Relaxed structures: Cd5S2Se3

Films of Cd5S2Se3 with (100) faces were cut to different thicknesses. Each has the bulk's composition, and bare surfaces. Indices refer to the conventional cell of the ordered crystal (Imm2). On the cubic axes of the simpler crystal in which S and Se aren't told apart, (100) is of the type {110}. The in-plane lattice was held at the bulk's, and all atoms relaxed.

Cd5S2Se3 (Imm2), relaxed in HSE06 (VASP):
{"group": "Imm2", "cell": {"a": 4.27, "b": 21.392, "c": 6.038}, "sites": [["Cd", "2a", 0, 0, 0.9902], ["Cd", "4d", 0, 0.2038, 0.0133], ["Cd", "4d", 0, 0.3962, 0.9909], ["S", "4d", 0, 0.2978, 0.7502], ["Se", "2b", 0, 0.5, 0.7496], ["Se", "4d", 0, 0.1038, 0.7507]]}

Cd5S2Se3 (Imm2), relaxed in PBEsol (Quantum ESPRESSO):
{"group": "Imm2", "cell": {"a": 4.232, "b": 21.191, "c": 5.978}, "sites": [["Cd", "2b", 0, 0.5, 0.9893], ["Cd", "4d", 0, 0.1039, 0.9904], ["Cd", "4d", 0, 0.296, 0.0143], ["S", "4d", 0, 0.2023, 0.7501], ["Se", "2a", 0, 0, 0.7496], ["Se", "4d", 0, 0.396, 0.7508]]}

Cd5S2Se3 (Imm2), relaxed in r2SCAN (VASP):
{"group": "Imm2", "cell": {"a": 4.267, "b": 21.365, "c": 6.025}, "sites": [["Cd", "2a", 0, 0, 0.0108], ["Cd", "4d", 0, 0.204, 0.9859], ["Cd", "4d", 0, 0.3962, 0.0094], ["S", "4d", 0, 0.2978, 0.2498], ["Se", "2b", 0, 0.5, 0.2505], ["Se", "4d", 0, 0.104, 0.2492]]}

The (100) surface of Cd5S2Se3 (Imm2), 4.2 Å film, relaxed in HSE06 (VASP):
20
Lattice="6.0378 0 0 0 21.3919 0 0 0 15.1163" pbc="T T F"
Se 4.309 2.169 6.181
Se 4.309 19.223 6.181
Se 4.314 10.696 6.287
S 4.297 6.432 6.444
S 4.297 14.96 6.444
Cd 3.244 0 7.141
Cd 3.229 4.311 7.17
Cd 3.229 17.081 7.17
Cd 3.254 8.534 7.266
Cd 3.254 12.858 7.266
Cd 0.236 2.162 7.85
Cd 0.21 6.385 7.946
Cd 0.21 15.007 7.946
Cd 0.236 19.23 7.85
Cd 0.225 10.696 7.976
S 1.278 4.264 8.672
S 1.278 17.128 8.672
Se 1.295 0 8.829
Se 1.29 8.527 8.935
Se 1.29 12.865 8.935

The (100) surface of Cd5S2Se3 (Imm2), 4.2 Å film, relaxed in PBEsol (Quantum ESPRESSO):
20
Lattice="5.9781 0 0 0 21.1907 0 0 0 15.1163" pbc="T T F"
Se 4.265 2.147 6.182
Se 4.265 19.044 6.182
Se 4.268 10.595 6.258
S 4.254 6.369 6.423
S 4.254 14.821 6.423
Cd 3.212 0 7.176
Cd 3.198 4.273 7.194
Cd 3.198 16.918 7.194
Cd 3.225 8.455 7.271
Cd 3.225 12.736 7.271
Cd 0.236 2.141 7.845
Cd 0.236 19.05 7.845
Cd 0.209 6.323 7.922
Cd 0.223 10.595 7.94
Cd 0.209 14.868 7.922
S 1.265 4.226 8.693
S 1.265 16.965 8.693
Se 1.279 0 8.859
Se 1.276 8.448 8.934
Se 1.276 12.743 8.934

The (100) surface of Cd5S2Se3 (Imm2), 4.2 Å film, relaxed in r2SCAN (VASP):
20
Lattice="6.0256 0 0 0 21.3654 0 0 0 15.1163" pbc="T T F"
Se 4.295 2.165 6.17
Se 4.295 19.201 6.17
Se 4.299 10.683 6.27
S 4.286 6.425 6.43
S 4.286 14.94 6.43
Cd 3.24 0 7.16
Cd 3.228 4.306 7.185
Cd 3.228 17.059 7.185
Cd 3.252 8.525 7.281
Cd 3.252 12.84 7.281
Cd 0.24 2.158 7.836
Cd 0.24 19.208 7.836
Cd 0.215 6.377 7.932
Cd 0.215 14.989 7.932
Cd 0.227 10.683 7.957
S 1.273 4.257 8.686
S 1.273 17.108 8.686
Se 1.286 0 8.846
Se 1.282 8.518 8.946
Se 1.282 12.847 8.946

The (100) surface of Cd5S2Se3 (Imm2), 6.3 Å film, relaxed in HSE06 (VASP):
30
Lattice="6.0378 0 0 0 21.3919 0 0 0 17.2326" pbc="T T F"
Se 4.516 2.196 6.292
Se 4.548 10.696 6.268
Se 4.516 19.196 6.292
S 4.463 6.383 6.438
S 4.463 15.008 6.438
Cd 3.273 0 6.841
Cd 3.289 8.519 6.845
Cd 3.289 12.873 6.845
Cd 3.178 4.32 6.893
Cd 3.178 17.071 6.893
Se 1.337 0 8.616
Cd 5.833 2.206 8.616
S 1.332 4.292 8.616
Cd 5.802 6.35 8.616
Se 1.346 8.519 8.616
Cd 5.823 10.696 8.616
Se 1.346 12.873 8.616
Cd 5.802 15.042 8.616
S 1.332 17.1 8.616
Cd 5.833 19.186 8.616
Cd 3.178 4.32 10.339
Cd 3.178 17.071 10.339
Cd 3.273 0 10.392
Cd 3.289 8.519 10.388
Cd 3.289 12.873 10.388
S 4.463 6.383 10.795
S 4.463 15.008 10.795
Se 4.516 2.196 10.941
Se 4.516 19.196 10.941
Se 4.548 10.696 10.964

The (100) surface of Cd5S2Se3 (Imm2), 6.3 Å film, relaxed in PBEsol (Quantum ESPRESSO):
30
Lattice="5.9781 0 0 0 21.1907 0 0 0 17.2326" pbc="T T F"
Se 4.48 2.175 6.29
Se 4.518 10.595 6.266
Se 4.48 19.015 6.29
S 4.432 6.322 6.435
S 4.432 14.869 6.435
Cd 3.253 0 6.898
Cd 3.159 4.279 6.946
Cd 3.273 8.44 6.899
Cd 3.273 12.75 6.899
Cd 3.159 16.911 6.946
Se 1.296 0 8.616
Cd 5.742 2.187 8.616
S 1.297 4.248 8.616
Cd 5.722 6.285 8.616
Se 1.311 8.438 8.616
Cd 5.734 10.595 8.616
Se 1.311 12.753 8.616
Cd 5.722 14.906 8.616
S 1.297 16.943 8.616
Cd 5.742 19.004 8.616
Cd 3.253 0 10.335
Cd 3.159 4.279 10.286
Cd 3.273 8.44 10.333
Cd 3.273 12.75 10.333
Cd 3.159 16.911 10.286
S 4.432 6.322 10.798
S 4.432 14.869 10.798
Se 4.48 2.175 10.943
Se 4.48 19.015 10.943
Se 4.518 10.595 10.967

The (100) surface of Cd5S2Se3 (Imm2), 6.3 Å film, relaxed in r2SCAN (VASP):
30
Lattice="6.0256 0 0 0 21.3654 0 0 0 17.2326" pbc="T T F"
Se 4.512 2.193 6.281
Se 4.547 10.683 6.256
Se 4.512 19.172 6.281
S 4.461 6.376 6.426
S 4.461 14.99 6.426
Cd 3.275 0 6.862
Cd 3.179 4.315 6.913
Cd 3.291 8.511 6.866
Cd 3.291 12.855 6.866
Cd 3.179 17.05 6.913
Se 1.321 0 8.616
Cd 5.802 2.203 8.616
S 1.317 4.284 8.616
Cd 5.776 6.34 8.616
Se 1.332 8.508 8.616
Cd 5.792 10.683 8.616
Se 1.332 12.857 8.616
Cd 5.776 15.025 8.616
S 1.317 17.081 8.616
Cd 5.802 19.162 8.616
Cd 3.179 4.315 10.319
Cd 3.179 17.05 10.319
Cd 3.275 0 10.371
Cd 3.291 8.511 10.367
Cd 3.291 12.855 10.367
S 4.461 6.376 10.807
S 4.461 14.99 10.807
Se 4.512 2.193 10.952
Se 4.547 10.683 10.976
Se 4.512 19.172 10.952

The (100) surface of Cd5S2Se3 (Imm2), 8.5 Å film, relaxed in HSE06 (VASP):
40
Lattice="6.0378 0 0 0 21.3919 0 0 0 19.3489" pbc="T T F"
Se 4.495 2.207 6.202
Se 4.513 10.696 6.213
Se 4.495 19.185 6.202
S 4.454 6.388 6.419
S 4.454 15.004 6.419
Cd 3.35 0 6.923
Cd 3.231 4.316 7.018
Cd 3.33 8.523 6.974
Cd 3.33 12.869 6.974
Cd 3.231 17.076 7.018
Cd 5.96 2.204 8.383
Cd 5.933 10.696 8.426
Cd 5.96 19.188 8.383
Cd 5.888 6.354 8.478
Cd 5.888 15.038 8.478
Se 1.404 0 8.658
S 1.381 4.299 8.695
Se 1.397 8.515 8.72
Se 1.397 12.876 8.72
S 1.381 17.093 8.695
Se 4.416 2.18 10.629
Se 4.416 19.211 10.629
S 4.4 6.397 10.654
Se 4.423 10.696 10.691
S 4.4 14.995 10.654
Cd 2.914 0 10.923
Cd 2.87 4.342 10.871
Cd 2.87 17.05 10.871
Cd 2.941 8.492 10.966
Cd 2.941 12.9 10.966
Cd 0.213 6.38 12.331
Cd 0.213 15.011 12.331
Cd 0.312 2.173 12.375
Cd 0.331 10.696 12.426
Cd 0.312 19.219 12.375
S 1.435 4.308 12.93
S 1.435 17.083 12.93
Se 1.494 0 13.136
Se 1.476 8.489 13.147
Se 1.476 12.903 13.147

The (100) surface of Cd5S2Se3 (Imm2), 8.5 Å film, relaxed in PBEsol (Quantum ESPRESSO):
40
Lattice="5.9781 0 0 0 21.1907 0 0 0 19.3489" pbc="T T F"
Se 4.452 2.19 6.213
Se 4.469 10.595 6.216
Se 4.452 19.001 6.213
S 4.415 6.327 6.425
S 4.415 14.864 6.425
Cd 3.34 0 6.997
Cd 3.318 8.445 7.044
Cd 3.318 12.746 7.044
Cd 3.219 4.276 7.093
Cd 3.219 16.915 7.093
Cd 5.891 2.185 8.386
Cd 5.858 10.595 8.423
Cd 5.891 19.005 8.386
Cd 5.821 6.291 8.48
Cd 5.821 14.9 8.48
Se 1.378 0 8.685
S 1.355 4.258 8.723
Se 1.37 8.436 8.744
Se 1.37 12.755 8.744
S 1.355 16.933 8.723
Se 4.359 2.16 10.605
S 4.345 6.338 10.626
S 4.345 14.853 10.626
Se 4.359 19.031 10.605
Se 4.367 10.595 10.664
Cd 2.869 0 10.926
Cd 2.832 4.304 10.869
Cd 2.832 16.886 10.869
Cd 2.902 8.41 10.963
Cd 2.902 12.781 10.963
Cd 0.329 2.151 12.305
Cd 0.23 6.32 12.256
Cd 0.23 14.871 12.256
Cd 0.329 19.04 12.305
Cd 0.351 10.595 12.352
S 1.426 4.269 12.924
S 1.426 16.922 12.924
Se 1.48 0 13.133
Se 1.462 8.406 13.136
Se 1.462 12.785 13.136

The (100) surface of Cd5S2Se3 (Imm2), 8.5 Å film, relaxed in r2SCAN (VASP):
40
Lattice="6.0256 0 0 0 21.3654 0 0 0 19.3489" pbc="T T F"
Se 4.486 2.206 6.192
Se 4.502 10.683 6.199
Se 4.486 19.159 6.192
S 4.446 6.379 6.405
S 4.446 14.986 6.405
Cd 3.36 0 6.956
Cd 3.337 8.514 7.005
Cd 3.337 12.851 7.005
Cd 3.239 4.31 7.051
Cd 3.239 17.056 7.051
Cd 5.941 2.203 8.377
Cd 5.91 10.683 8.415
Cd 5.941 19.162 8.377
Cd 5.871 6.343 8.468
Cd 5.871 15.022 8.468
Se 1.393 0 8.67
S 1.372 4.293 8.71
Se 1.385 8.504 8.731
Se 1.385 12.861 8.731
S 1.372 17.072 8.71
Se 4.398 2.178 10.618
S 4.385 6.39 10.638
S 4.385 14.976 10.638
Se 4.398 19.187 10.618
Se 4.406 10.683 10.679
Cd 2.897 0 10.934
Cd 2.858 4.34 10.881
Cd 2.858 17.026 10.881
Cd 2.928 8.48 10.972
Cd 2.928 12.886 10.972
Cd 0.324 2.169 12.344
Cd 0.226 6.373 12.298
Cd 0.226 14.992 12.298
Cd 0.324 19.197 12.344
Cd 0.347 10.683 12.393
S 1.433 4.303 12.944
S 1.433 17.062 12.944
Se 1.489 0 13.15
Se 1.473 8.477 13.157
Se 1.473 12.889 13.157
